Relaxed structures: Ti2PdZn

One point defect at a time was put into strained Ti2PdZn: Zn-on-Ti antisite; Pd-on-Zn antisite. The perfect cell has 32 atoms. Its lattice was held, and the atoms relaxed.

Ti2PdZn (P4/mmm), under +2% of biaxial strain in the (001) plane, relaxed in PBEsol (VASP):
{"group": "P4/mmm", "cell": {"a": 3.263, "c": 5.717}, "sites": [["Pd", "1d", 0.5, 0.5, 0.5], ["Ti", "2g", 0, 0, 0.247], ["Zn", "1c", 0.5, 0.5, 0]]}

A neutral Zn-on-Ti antisite in Ti2PdZn (P4/mmm), under +2% of biaxial strain in the (001) plane, 32-atom cell, relaxed in PBEsol (VASP):
{"group": "I4mm", "cell": {"a": 9.23, "c": 11.433}, "sites": [["Pd", "8d", 0, 0.2531, 0.247], ["Pd", "8d", 0, 0.2624, 0.7515], ["Ti", "2a", 0, 0, 0.1299], ["Ti", "2a", 0, 0, 0.6347], ["Ti", "2a", 0, 0, 0.8697], ["Ti", "4b", 0, 0.5, 0.1189], ["Ti", "4b", 0, 0.5, 0.3833], ["Ti", "8c", 0.2483, 0.2483, 0.6233], ["Ti", "8c", 0.2496, 0.2496, 0.8765], ["Zn", "2a", 0, 0, 0.3723], ["Zn", "8d", 0, 0.2373, 0.4976], ["Zn", "8d", 0, 0.2434, 0.0014]]}

A neutral Pd-on-Zn antisite in Ti2PdZn (P4/mmm), under +2% of biaxial strain in the (001) plane, 32-atom cell, relaxed in PBEsol (VASP):
{"group": "I4/mmm", "cell": {"a": 9.23, "c": 11.433}, "sites": [["Pd", "2a", 0, 0, 0], ["Pd", "4d", 0, 0.5, 0.25], ["Pd", "4e", 0, 0, 0.2504], ["Pd", "8f", 0.25, 0.25, 0.25], ["Ti", "16n", 0, 0.2496, 0.3765], ["Ti", "16n", 0, 0.2513, 0.1238], ["Zn", "2b", 0, 0, 0.5], ["Zn", "4c", 0, 0.5, 0], ["Zn", "8h", 0.2499, 0.2499, 0]]}
